Magnetic moments of LuFe2Al10 (Cmcm)

The starting structure is Materials Project mp-1210893.

Method
VASP relaxed the atoms and the lattice in PBE, with PBE PAW potentials (Al, Fe_pv, Lu_3), a 520 eV cutoff, Gaussian smearing of 0.1 eV and 4×4×3 k-points along the computed cell's own vectors. The spins are collinear and spin–orbit coupling is left out, so no moment has an orbital part. An atom's moment is the part within a sphere round it, so the atoms' moments needn't add up to the cell's.

Computing times, on virtual CPUs of a shared Intel Xeon server
Method | k-points | Work | Runs | Total CPU time
PBE (VASP) | 4×4×3 | 1 cell of 26 atoms, relaxed | 4 | 97 min
A total includes any relaxation, mostly from another method's geometry, and further runs for band edges, spin states, other properties or references, whose cells and meshes can differ.

The PBE formation energy is against the pure elements, each relaxed by the same method, and has no fitted corrections. In a test on known compounds, such values lay typically 0.05 eV per atom from measured enthalpies, and over 0.18 in one case of ten. It doesn't show whether the crystal is stable against other compounds.

Results
Net spin moment of the 26-atom cell: PBE gives 0.00 μB
Formation energy: PBE gives −0.340 eV/atom
Volume: PBE gives 15.46 Å³ per atom

In PBE the state given has no atom with a moment of 0.1 μB or more, and no gap or one of under 0.1 eV. Its spins started with sizes of 3 μB on Fe. The crystal was first relaxed from a start with parallel spins, and two other patterns of signs were then tried at that geometry. Both ended with much the same moments as the first. An order that wasn't tried may lie lower. The relaxation kept the symmetry of the atoms and their starting spins. Any distortions of under 0.02 Å were then averaged out.

Structure
The crystal is orthorhombic (Cmcm). Its 26-atom cell in extended XYZ format, in Å:
26
Lattice="4.4564 -5.0465 0 4.4564 5.0465 0 0 0 8.9347" pbc="T T T"
Al 4.456 -1.27 4.898
Al 4.456 1.27 4.037
Al 4.456 1.27 0.43
Al 4.456 -1.27 8.504
Al 2.022 0 4.467
Al 6.891 0 4.467
Al 6.891 0 0
Al 2.022 0 0
Al 4.456 -3.475 0.862
Al 4.456 3.475 8.073
Al 4.456 3.475 5.329
Al 4.456 -3.475 3.606
Al 6.454 -1.415 6.701
Al 2.459 1.415 2.234
Al 2.459 -1.415 6.701
Al 6.454 1.415 2.234
Al 3.102 1.303 6.701
Al 5.81 -1.303 2.234
Al 5.81 1.303 6.701
Al 3.102 -1.303 2.234
Fe 2.228 2.523 4.467
Fe 2.228 2.523 0
Fe 2.228 -2.523 0
Fe 2.228 -2.523 4.467
Lu 4.456 -3.761 6.701
Lu 4.456 3.761 2.234

Spin moments in μB, in the same order of atoms:
PBE: 0.00 0.00 0.00 0.00 0.00 0.00 0.00 0.00 0.00 0.00 0.00 0.00 0.00 0.00 0.00 0.00 0.00 0.00 0.00 0.00 0.00 0.00 0.00 0.00 0.00 0.00